Relaxed structures: Nb3WCr8

In Nb3WCr8, one Nb atom in 9 (next to 12 Cr, 3 Nb and 1 W) was replaced by V or Zr. All runs used one cell of 36 atoms, in which the atoms and the lattice relaxed.

Nb3WCr8 (P3m1), relaxed in r2SCAN:
{"group": "P3m1", "cell": {"a": 4.855, "c": 7.977}, "sites": [["Cr", "1b", "1/3", "2/3", 0.4447], ["Cr", "1b", "1/3", "2/3", 0.9426], ["Cr", "3d", 0.1636, 0.3272, 0.6957], ["Cr", "3d", 0.5035, 0.007, 0.1921], ["Nb", "1a", 0, 0, 0.3846], ["Nb", "1a", 0, 0, 0.9997], ["Nb", "1c", "2/3", "1/3", 0.5057], ["W", "1c", "2/3", "1/3", 0.8874]]}

Nb3WCr8 (P3m1), relaxed in PBEsol:
{"group": "P3m1", "cell": {"a": 4.822, "c": 7.945}, "sites": [["Cr", "1b", "1/3", "2/3", 0.4446], ["Cr", "1b", "1/3", "2/3", 0.9428], ["Cr", "3d", 0.1634, 0.3269, 0.6955], ["Cr", "3d", 0.5035, 0.0071, 0.1923], ["Nb", "1a", 0, 0, 0.3845], ["Nb", "1a", 0, 0, 0.9996], ["Nb", "1c", "2/3", "1/3", 0.5055], ["W", "1c", "2/3", "1/3", 0.8875]]}

Nb3WCr8 (P3m1), relaxed in HSE06:
{"group": "P3m1", "cell": {"a": 4.836, "c": 7.898}, "sites": [["Cr", "1c", "2/3", "1/3", 0.4446], ["Cr", "1c", "2/3", "1/3", 0.9422], ["Cr", "3d", 0.0062, 0.5031, 0.1921], ["Cr", "3d", 0.3283, 0.1642, 0.6955], ["Nb", "1a", 0, 0, 0.3864], ["Nb", "1a", 0, 0, 0.9985], ["Nb", "1b", "1/3", "2/3", 0.504], ["W", "1b", "1/3", "2/3", 0.8894]]}

Nb3WCr8 (P3m1), relaxed in HISS:
{"group": "P3m1", "cell": {"a": 4.833, "c": 7.827}, "sites": [["Cr", "1b", "1/3", "2/3", 0.445], ["Cr", "1b", "1/3", "2/3", 0.9411], ["Cr", "3d", 0.1648, 0.3296, 0.6958], ["Cr", "3d", 0.5024, 0.0048, 0.1918], ["Nb", "1a", 0, 0, 0.3875], ["Nb", "1a", 0, 0, 0.9979], ["Nb", "1c", "2/3", "1/3", 0.503], ["W", "1c", "2/3", "1/3", 0.8907]]}

V substituting for Nb (next to 12 Cr, 3 Nb and 1 W) in Nb3WCr8 (P3m1), 1 in 9, relaxed in r2SCAN:
{"group": "P31m", "cell": {"a": 8.386, "c": 7.952}, "sites": [["Cr", "3c", 0, 0.1615, 0.1941], ["Cr", "3c", 0, 0.3317, 0.445], ["Cr", "3c", 0, 0.3341, 0.9424], ["Cr", "3c", 0, 0.5041, 0.6954], ["Cr", "6d", 0.1623, 0.8326, 0.6945], ["Cr", "6d", 0.1689, 0.5036, 0.1926], ["Nb", "2b", "1/3", "2/3", 0.5062], ["Nb", "3c", 0, 0.668, 0], ["Nb", "3c", 0, 0.6705, 0.386], ["V", "1a", 0, 0, 0.5028], ["W", "1a", 0, 0, 0.883], ["W", "2b", "1/3", "2/3", 0.8875]]}

V substituting for Nb (next to 12 Cr, 3 Nb and 1 W) in Nb3WCr8 (P3m1), 1 in 9, relaxed in PBEsol:
{"group": "P31m", "cell": {"a": 8.328, "c": 7.927}, "sites": [["Cr", "3c", 0, 0.4958, 0.305], ["Cr", "3c", 0, 0.6659, 0.0574], ["Cr", "3c", 0, 0.6685, 0.555], ["Cr", "3c", 0, 0.8384, 0.8056], ["Cr", "6d", 0.1621, 0.3298, 0.3057], ["Cr", "6d", 0.1691, 0.6654, 0.8072], ["Nb", "2b", "1/3", "2/3", 0.4941], ["Nb", "3c", 0, 0.3297, 0.6142], ["Nb", "3c", 0, 0.3322, 0.0001], ["V", "1a", 0, 0, 0.497], ["W", "1a", 0, 0, 0.1163], ["W", "2b", "1/3", "2/3", 0.1128]]}

V substituting for Nb (next to 12 Cr, 3 Nb and 1 W) in Nb3WCr8 (P3m1), 1 in 9, relaxed in HSE06:
{"group": "P31m", "cell": {"a": 8.35, "c": 7.877}, "sites": [["Cr", "3c", 0, 0.4951, 0.3048], ["Cr", "3c", 0, 0.6654, 0.058], ["Cr", "3c", 0, 0.6673, 0.555], ["Cr", "3c", 0, 0.8388, 0.8059], ["Cr", "6d", 0.1634, 0.3294, 0.3059], ["Cr", "6d", 0.1677, 0.6644, 0.807], ["Nb", "2b", "1/3", "2/3", 0.4947], ["Nb", "3c", 0, 0.3286, 0.6126], ["Nb", "3c", 0, 0.3312, 0.0012], ["V", "1a", 0, 0, 0.5019], ["W", "1a", 0, 0, 0.1165], ["W", "2b", "1/3", "2/3", 0.1092]]}

V substituting for Nb (next to 12 Cr, 3 Nb and 1 W) in Nb3WCr8 (P3m1), 1 in 9, relaxed in HISS (doubtful: the cells may differ in a second way, such as a distortion that only some of them made, so their differences needn't come from the stated change):
{"group": "P31m", "cell": {"a": 8.343, "c": 7.819}, "sites": [["Cr", "3c", 0, 0.4894, 0.3027], ["Cr", "3c", 0, 0.6621, 0.5567], ["Cr", "3c", 0, 0.6645, 0.0589], ["Cr", "3c", 0, 0.8425, 0.8083], ["Cr", "6d", 0.1605, 0.8326, 0.3064], ["Cr", "6d", 0.1612, 0.6596, 0.8059], ["Nb", "2b", "1/3", "2/3", 0.4918], ["Nb", "3c", 0, 0.3251, 0.6117], ["Nb", "3c", 0, 0.3293, 0.0012], ["V", "1a", 0, 0, 0.5099], ["W", "1a", 0, 0, 0.1238], ["W", "2b", "1/3", "2/3", 0.1032]]}

Zr substituting for Nb (next to 12 Cr, 3 Nb and 1 W) in Nb3WCr8 (P3m1), 1 in 9, relaxed in r2SCAN:
{"group": "P31m", "cell": {"a": 8.428, "c": 7.995}, "sites": [["Cr", "3c", 0, 0.1654, 0.8103], ["Cr", "3c", 0, 0.3329, 0.0571], ["Cr", "3c", 0, 0.3356, 0.5557], ["Cr", "3c", 0, 0.5019, 0.3035], ["Cr", "6d", 0.1644, 0.8284, 0.3028], ["Cr", "6d", 0.1712, 0.5038, 0.8084], ["Nb", "2b", "1/3", "2/3", 0.4943], ["Nb", "3c", 0, 0.6654, 0.6165], ["Nb", "3c", 0, 0.6657, 0.9998], ["W", "1a", 0, 0, 0.1122], ["W", "2b", "1/3", "2/3", 0.1126], ["Zr", "1a", 0, 0, 0.4942]]}

Zr substituting for Nb (next to 12 Cr, 3 Nb and 1 W) in Nb3WCr8 (P3m1), 1 in 9, relaxed in PBEsol:
{"group": "P31m", "cell": {"a": 8.368, "c": 7.969}, "sites": [["Cr", "3c", 0, 0.498, 0.6963], ["Cr", "3c", 0, 0.6643, 0.4444], ["Cr", "3c", 0, 0.6672, 0.9432], ["Cr", "3c", 0, 0.8349, 0.19], ["Cr", "6d", 0.1642, 0.3361, 0.6969], ["Cr", "6d", 0.1712, 0.6675, 0.192], ["Nb", "2b", "1/3", "2/3", 0.5057], ["Nb", "3c", 0, 0.3343, 0], ["Nb", "3c", 0, 0.3347, 0.3833], ["W", "1a", 0, 0, 0.8877], ["W", "2b", "1/3", "2/3", 0.8874], ["Zr", "1a", 0, 0, 0.5056]]}

Zr substituting for Nb (next to 12 Cr, 3 Nb and 1 W) in Nb3WCr8 (P3m1), 1 in 9, relaxed in HSE06:
{"group": "P31m", "cell": {"a": 8.396, "c": 7.913}, "sites": [["Cr", "3c", 0, 0.4999, 0.3039], ["Cr", "3c", 0, 0.6651, 0.5556], ["Cr", "3c", 0, 0.6674, 0.0576], ["Cr", "3c", 0, 0.8331, 0.8102], ["Cr", "6d", 0.1642, 0.336, 0.3028], ["Cr", "6d", 0.1716, 0.6681, 0.8084], ["Nb", "2b", "1/3", "2/3", 0.496], ["Nb", "3c", 0, 0.3346, 0.6151], ["Nb", "3c", 0, 0.3349, 0.0008], ["W", "1a", 0, 0, 0.1102], ["W", "2b", "1/3", "2/3", 0.111], ["Zr", "1a", 0, 0, 0.4948]]}
